Relaxed structures: CaAlF6

One point defect at a time was put into CaAlF6: F vacancy; Al vacancy; Ca-on-Al antisite. The perfect cell has 32 atoms. Its lattice was held, and the atoms relaxed.

A neutral F vacancy in CaAlF6 (Fm-3m), 32-atom cell, relaxed in r2SCAN (VASP):
{"group": "P4mm", "cell": {"a": 8.077, "c": 8.077}, "sites": [["Al", "1a", 0, 0, 0.5071], ["Al", "1b", 0.5, 0.5, 0.52], ["Al", "2c", 0, 0.5, 0.0012], ["Ca", "1a", 0, 0, 0.0068], ["Ca", "1b", 0.5, 0.5, 0.9985], ["Ca", "2c", 0, 0.5, 0.4996], ["F", "1a", 0, 0, 0.2854], ["F", "1a", 0, 0, 0.7286], ["F", "1b", 0.5, 0.5, 0.7306], ["F", "2c", 0, 0.5, 0.2231], ["F", "2c", 0, 0.5, 0.779], ["F", "4e", 0, 0.2224, 0.5071], ["F", "4e", 0, 0.2786, 0.001], ["F", "4f", 0.2237, 0.5, 0.006], ["F", "4f", 0.287, 0.5, 0.4709]]}

A neutral F vacancy in CaAlF6 (Fm-3m), 32-atom cell, relaxed in PBEsol (VASP):
{"group": "P4mm", "cell": {"a": 8.073, "c": 8.073}, "sites": [["Al", "1a", 0, 0, 0.5051], ["Al", "1b", 0.5, 0.5, 0.5209], ["Al", "2c", 0, 0.5, 0.0019], ["Ca", "1a", 0, 0, 0.0049], ["Ca", "1b", 0.5, 0.5, 0.9973], ["Ca", "2c", 0, 0.5, 0.5], ["F", "1a", 0, 0, 0.2823], ["F", "1a", 0, 0, 0.7278], ["F", "1b", 0.5, 0.5, 0.7325], ["F", "2c", 0, 0.5, 0.2249], ["F", "2c", 0, 0.5, 0.7784], ["F", "4e", 0, 0.2236, 0.5054], ["F", "4e", 0, 0.2775, 0.0012], ["F", "4f", 0.225, 0.5, 0.0069], ["F", "4f", 0.286, 0.5, 0.4718]]}

A neutral Al vacancy in CaAlF6 (Fm-3m), 32-atom cell, relaxed in r2SCAN (VASP):
{"group": "Pm-3m", "cell": {"a": 8.077}, "sites": [["Al", "3d", 0, 0, 0.5], ["Ca", "1a", 0, 0, 0], ["Ca", "3c", 0, 0.5, 0.5], ["F", "6e", 0, 0, 0.2785], ["F", "6f", 0.2898, 0.5, 0.5], ["F", "12h", 0, 0.2224, 0.5]]}

A neutral Al vacancy in CaAlF6 (Fm-3m), 32-atom cell, relaxed in PBEsol (VASP):
{"group": "Pm-3m", "cell": {"a": 8.073}, "sites": [["Al", "3d", 0, 0, 0.5], ["Ca", "1a", 0, 0, 0], ["Ca", "3c", 0, 0.5, 0.5], ["F", "6e", 0, 0, 0.2775], ["F", "6f", 0.2885, 0.5, 0.5], ["F", "12h", 0, 0.2235, 0.5]]}

A neutral Ca-on-Al antisite in CaAlF6 (Fm-3m), 32-atom cell, relaxed in r2SCAN (VASP):
{"group": "Pm-3m", "cell": {"a": 8.077}, "sites": [["Al", "3d", 0, 0, 0.5], ["Ca", "1a", 0, 0, 0], ["Ca", "1b", 0.5, 0.5, 0.5], ["Ca", "3c", 0, 0.5, 0.5], ["F", "6e", 0, 0, 0.2779], ["F", "6f", 0.2483, 0.5, 0.5], ["F", "12h", 0, 0.2203, 0.5]]}

A neutral Ca-on-Al antisite in CaAlF6 (Fm-3m), 32-atom cell, relaxed in PBEsol (VASP):
{"group": "Pm-3m", "cell": {"a": 8.073}, "sites": [["Al", "3d", 0, 0, 0.5], ["Ca", "1a", 0, 0, 0], ["Ca", "1b", 0.5, 0.5, 0.5], ["Ca", "3c", 0, 0.5, 0.5], ["F", "6e", 0, 0, 0.2768], ["F", "6f", 0.2482, 0.5, 0.5], ["F", "12h", 0, 0.2214, 0.5]]}
